Relaxed structures: Ti2AlN

In Ti2AlN, one Ti atom in 16 was replaced by Nb, Pb or Bi. All runs used one cell of 32 atoms, in which the atoms and the lattice relaxed.

Ti2AlN (P63/mmc), relaxed in N12 (VASP):
{"group": "P6_3/mmc", "cell": {"a": 2.968, "c": 13.535}, "sites": [["Al", "2d", "1/3", "2/3", 0.75], ["N", "2a", 0, 0, 0], ["Ti", "4f", "1/3", "2/3", 0.084]]}

Nb substituting for Ti in Ti2AlN (P63/mmc), 1 in 16, relaxed in r2SCAN (our DFT code):
{"group": "P3m1", "cell": {"a": 5.958, "c": 13.667}, "sites": [["Al", "1a", 0, 0, 0.2498], ["Al", "1c", "2/3", "1/3", 0.7506], ["Al", "3d", 0.0007, 0.5003, 0.2496], ["Al", "3d", 0.1688, 0.3376, 0.7513], ["N", "1b", "1/3", "2/3", 0.0003], ["N", "1b", "1/3", "2/3", 0.4996], ["N", "3d", 0.3333, 0.1666, 0.0004], ["N", "3d", 0.338, 0.169, 0.4971], ["Nb", "1a", 0, 0, 0.5899], ["Ti", "1a", 0, 0, 0.9152], ["Ti", "1c", "2/3", "1/3", 0.0857], ["Ti", "1c", "2/3", "1/3", 0.4132], ["Ti", "3d", 0.0002, 0.5001, 0.5856], ["Ti", "3d", 0.1666, 0.3332, 0.0855], ["Ti", "3d", 0.1668, 0.3336, 0.4137], ["Ti", "3d", 0.5001, 0.0002, 0.9152]]}

Nb substituting for Ti in Ti2AlN (P63/mmc), 1 in 16, relaxed in PBEsol (our DFT code):
{"group": "P3m1", "cell": {"a": 5.933, "c": 13.58}, "sites": [["Al", "1a", 0, 0, 0.2498], ["Al", "1c", "2/3", "1/3", 0.7506], ["Al", "3d", 0.0008, 0.5004, 0.2495], ["Al", "3d", 0.1686, 0.3372, 0.7513], ["N", "1b", "1/3", "2/3", 0.0003], ["N", "1b", "1/3", "2/3", 0.4997], ["N", "3d", 0.3333, 0.1667, 0.0004], ["N", "3d", 0.3382, 0.1691, 0.4974], ["Nb", "1a", 0, 0, 0.5886], ["Ti", "1a", 0, 0, 0.9157], ["Ti", "1c", "2/3", "1/3", 0.0851], ["Ti", "1c", "2/3", "1/3", 0.4139], ["Ti", "3d", 0.0002, 0.5001, 0.5849], ["Ti", "3d", 0.1666, 0.3332, 0.085], ["Ti", "3d", 0.1669, 0.3338, 0.4144], ["Ti", "3d", 0.5001, 0.0002, 0.9157]]}

Nb substituting for Ti in Ti2AlN (P63/mmc), 1 in 16, relaxed in N12 (VASP):
{"group": "P3m1", "cell": {"a": 5.944, "c": 13.566}, "sites": [["Al", "1a", 0, 0, 0.2496], ["Al", "1c", "2/3", "1/3", 0.7507], ["Al", "3d", 0.0007, 0.5003, 0.2495], ["Al", "3d", 0.168, 0.3359, 0.7514], ["N", "1b", "1/3", "2/3", 0.0001], ["N", "1b", "1/3", "2/3", 0.4998], ["N", "3d", 0.3333, 0.1667, 0.0003], ["N", "3d", 0.3383, 0.1691, 0.4977], ["Nb", "1a", 0, 0, 0.5875], ["Ti", "1a", 0, 0, 0.9164], ["Ti", "1c", "2/3", "1/3", 0.084], ["Ti", "1c", "2/3", "1/3", 0.4149], ["Ti", "3d", 0.0003, 0.5002, 0.5844], ["Ti", "3d", 0.1666, 0.3332, 0.0839], ["Ti", "3d", 0.1669, 0.3337, 0.4153], ["Ti", "3d", 0.5001, 0.0002, 0.9165]]}

Nb substituting for Ti in Ti2AlN (P63/mmc), 1 in 16, relaxed in HSE06 (our DFT code):
{"group": "P3m1", "cell": {"a": 5.934, "c": 13.607}, "sites": [["Al", "1a", 0, 0, 0.25], ["Al", "1c", "2/3", "1/3", 0.7506], ["Al", "3d", 0.0006, 0.5003, 0.2496], ["Al", "3d", 0.1687, 0.3373, 0.7512], ["N", "1b", "1/3", "2/3", 0.0004], ["N", "1b", "1/3", "2/3", 0.4997], ["N", "3d", 0.3334, 0.1667, 0.0005], ["N", "3d", 0.3384, 0.1692, 0.4969], ["Nb", "1a", 0, 0, 0.5892], ["Ti", "1a", 0, 0, 0.9159], ["Ti", "1c", "2/3", "1/3", 0.0856], ["Ti", "1c", "2/3", "1/3", 0.4136], ["Ti", "3d", 0.1666, 0.3333, 0.0853], ["Ti", "3d", 0.1668, 0.3335, 0.4142], ["Ti", "3d", 0.5, 0, 0.5852], ["Ti", "3d", 0.5002, 0.0003, 0.9155]]}

Pb substituting for Ti in Ti2AlN (P63/mmc), 1 in 16, relaxed in r2SCAN (our DFT code):
{"group": "P3m1", "cell": {"a": 5.976, "c": 13.988}, "sites": [["Al", "1a", 0, 0, 0.2475], ["Al", "1c", "2/3", "1/3", 0.751], ["Al", "3d", 0.0039, 0.5019, 0.2464], ["Al", "3d", 0.1837, 0.3675, 0.7659], ["N", "1b", "1/3", "2/3", 0.0035], ["N", "1b", "1/3", "2/3", 0.4939], ["N", "3d", 0.3317, 0.1658, 0.0036], ["N", "3d", 0.3476, 0.1738, 0.4829], ["Pb", "1a", 0, 0, 0.6298], ["Ti", "1a", 0, 0, 0.9159], ["Ti", "1c", "2/3", "1/3", 0.0873], ["Ti", "1c", "2/3", "1/3", 0.403], ["Ti", "3d", 0.166, 0.332, 0.4096], ["Ti", "3d", 0.1663, 0.3326, 0.0861], ["Ti", "3d", 0.5012, 0.0025, 0.921], ["Ti", "3d", 0.5033, 0.0066, 0.5739]]}

Pb substituting for Ti in Ti2AlN (P63/mmc), 1 in 16, relaxed in PBEsol (our DFT code):
{"group": "P3m1", "cell": {"a": 5.946, "c": 13.91}, "sites": [["Al", "1a", 0, 0, 0.2475], ["Al", "1c", "2/3", "1/3", 0.7505], ["Al", "3d", 0.0031, 0.5015, 0.2465], ["Al", "3d", 0.1827, 0.3653, 0.7661], ["N", "1b", "1/3", "2/3", 0.0037], ["N", "1b", "1/3", "2/3", 0.4936], ["N", "3d", 0.3317, 0.1658, 0.0036], ["N", "3d", 0.3457, 0.1729, 0.4837], ["Pb", "1a", 0, 0, 0.6273], ["Ti", "1a", 0, 0, 0.9171], ["Ti", "1c", "2/3", "1/3", 0.0867], ["Ti", "1c", "2/3", "1/3", 0.4039], ["Ti", "3d", 0.1664, 0.3327, 0.4098], ["Ti", "3d", 0.1664, 0.3327, 0.0858], ["Ti", "3d", 0.5012, 0.0024, 0.9215], ["Ti", "3d", 0.5029, 0.0059, 0.573]]}

Pb substituting for Ti in Ti2AlN (P63/mmc), 1 in 16, relaxed in N12 (VASP):
{"group": "P3m1", "cell": {"a": 5.959, "c": 13.894}, "sites": [["Al", "1a", 0, 0, 0.2474], ["Al", "1c", "2/3", "1/3", 0.7506], ["Al", "3d", 0.0027, 0.5013, 0.2466], ["Al", "3d", 0.1847, 0.3694, 0.7666], ["N", "1b", "1/3", "2/3", 0.0033], ["N", "1b", "1/3", "2/3", 0.4934], ["N", "3d", 0.3313, 0.1656, 0.0034], ["N", "3d", 0.3458, 0.1729, 0.4838], ["Pb", "1a", 0, 0, 0.6281], ["Ti", "1a", 0, 0, 0.9175], ["Ti", "1c", "2/3", "1/3", 0.0857], ["Ti", "1c", "2/3", "1/3", 0.4047], ["Ti", "3d", 0.1662, 0.3325, 0.4107], ["Ti", "3d", 0.1664, 0.3327, 0.0845], ["Ti", "3d", 0.5016, 0.0033, 0.9225], ["Ti", "3d", 0.5031, 0.0062, 0.5717]]}

Pb substituting for Ti in Ti2AlN (P63/mmc), 1 in 16, relaxed in HSE06 (our DFT code):
{"group": "P3m1", "cell": {"a": 5.951, "c": 13.95}, "sites": [["Al", "1a", 0, 0, 0.2476], ["Al", "1c", "2/3", "1/3", 0.7509], ["Al", "3d", 0.0037, 0.5019, 0.2462], ["Al", "3d", 0.1834, 0.3668, 0.7667], ["N", "1b", "1/3", "2/3", 0.0037], ["N", "1b", "1/3", "2/3", 0.4933], ["N", "3d", 0.3315, 0.1658, 0.004], ["N", "3d", 0.349, 0.1745, 0.4819], ["Pb", "1a", 0, 0, 0.6297], ["Ti", "1a", 0, 0, 0.917], ["Ti", "1c", "2/3", "1/3", 0.0873], ["Ti", "1c", "2/3", "1/3", 0.4022], ["Ti", "3d", 0.1661, 0.3321, 0.41], ["Ti", "3d", 0.1663, 0.3326, 0.0861], ["Ti", "3d", 0.5013, 0.0026, 0.9216], ["Ti", "3d", 0.5032, 0.0065, 0.5728]]}

Bi substituting for Ti in Ti2AlN (P63/mmc), 1 in 16, relaxed in r2SCAN (our DFT code):
{"group": "P3m1", "cell": {"a": 5.983, "c": 14.033}, "sites": [["Al", "1a", 0, 0, 0.2473], ["Al", "1c", "2/3", "1/3", 0.7511], ["Al", "3d", 0.0043, 0.5022, 0.246], ["Al", "3d", 0.1855, 0.3709, 0.7678], ["Bi", "1a", 0, 0, 0.6329], ["N", "1b", "1/3", "2/3", 0.004], ["N", "1b", "1/3", "2/3", 0.4931], ["N", "3d", 0.3319, 0.1659, 0.0046], ["N", "3d", 0.3485, 0.1743, 0.482], ["Ti", "1a", 0, 0, 0.9178], ["Ti", "1c", "2/3", "1/3", 0.0881], ["Ti", "1c", "2/3", "1/3", 0.4006], ["Ti", "3d", 0.1659, 0.3318, 0.4089], ["Ti", "3d", 0.1665, 0.333, 0.0865], ["Ti", "3d", 0.5016, 0.0032, 0.9216], ["Ti", "3d", 0.5044, 0.0087, 0.571]]}

Bi substituting for Ti in Ti2AlN (P63/mmc), 1 in 16, relaxed in PBEsol (our DFT code):
{"group": "P3m1", "cell": {"a": 5.955, "c": 13.947}, "sites": [["Al", "1a", 0, 0, 0.2474], ["Al", "1c", "2/3", "1/3", 0.7503], ["Al", "3d", 0.0036, 0.5018, 0.2462], ["Al", "3d", 0.1843, 0.3685, 0.7678], ["Bi", "1a", 0, 0, 0.6294], ["N", "1b", "1/3", "2/3", 0.004], ["N", "1b", "1/3", "2/3", 0.4928], ["N", "3d", 0.3318, 0.1659, 0.0046], ["N", "3d", 0.3463, 0.1731, 0.483], ["Ti", "1a", 0, 0, 0.9188], ["Ti", "1c", "2/3", "1/3", 0.0872], ["Ti", "1c", "2/3", "1/3", 0.4019], ["Ti", "3d", 0.1663, 0.3325, 0.4092], ["Ti", "3d", 0.1665, 0.3331, 0.0861], ["Ti", "3d", 0.5015, 0.0029, 0.9222], ["Ti", "3d", 0.5037, 0.0074, 0.5703]]}

Bi substituting for Ti in Ti2AlN (P63/mmc), 1 in 16, relaxed in N12 (VASP):
{"group": "P3m1", "cell": {"a": 5.968, "c": 13.931}, "sites": [["Al", "1a", 0, 0, 0.2474], ["Al", "1c", "2/3", "1/3", 0.7503], ["Al", "3d", 0.0033, 0.5017, 0.2464], ["Al", "3d", 0.1862, 0.3723, 0.7682], ["Bi", "1a", 0, 0, 0.6305], ["N", "1b", "1/3", "2/3", 0.0036], ["N", "1b", "1/3", "2/3", 0.4924], ["N", "3d", 0.3314, 0.1657, 0.0046], ["N", "3d", 0.3462, 0.1731, 0.4829], ["Ti", "1a", 0, 0, 0.9194], ["Ti", "1c", "2/3", "1/3", 0.0863], ["Ti", "1c", "2/3", "1/3", 0.4026], ["Ti", "3d", 0.1662, 0.3324, 0.4101], ["Ti", "3d", 0.1666, 0.3332, 0.085], ["Ti", "3d", 0.5019, 0.0038, 0.9232], ["Ti", "3d", 0.5038, 0.0075, 0.5687]]}

Bi substituting for Ti in Ti2AlN (P63/mmc), 1 in 16, relaxed in HSE06 (our DFT code):
{"group": "P3m1", "cell": {"a": 5.959, "c": 13.99}, "sites": [["Al", "1a", 0, 0, 0.2473], ["Al", "1c", "2/3", "1/3", 0.7509], ["Al", "3d", 0.0042, 0.5021, 0.2458], ["Al", "3d", 0.1852, 0.3704, 0.7686], ["Bi", "1a", 0, 0, 0.6331], ["N", "1b", "1/3", "2/3", 0.0043], ["N", "1b", "1/3", "2/3", 0.4925], ["N", "3d", 0.3319, 0.1659, 0.0051], ["N", "3d", 0.3499, 0.1749, 0.4812], ["Ti", "1a", 0, 0, 0.9193], ["Ti", "1c", "2/3", "1/3", 0.0882], ["Ti", "1c", "2/3", "1/3", 0.3997], ["Ti", "3d", 0.1658, 0.3316, 0.4092], ["Ti", "3d", 0.1665, 0.3331, 0.0864], ["Ti", "3d", 0.5017, 0.0035, 0.9221], ["Ti", "3d", 0.5044, 0.0087, 0.5698]]}
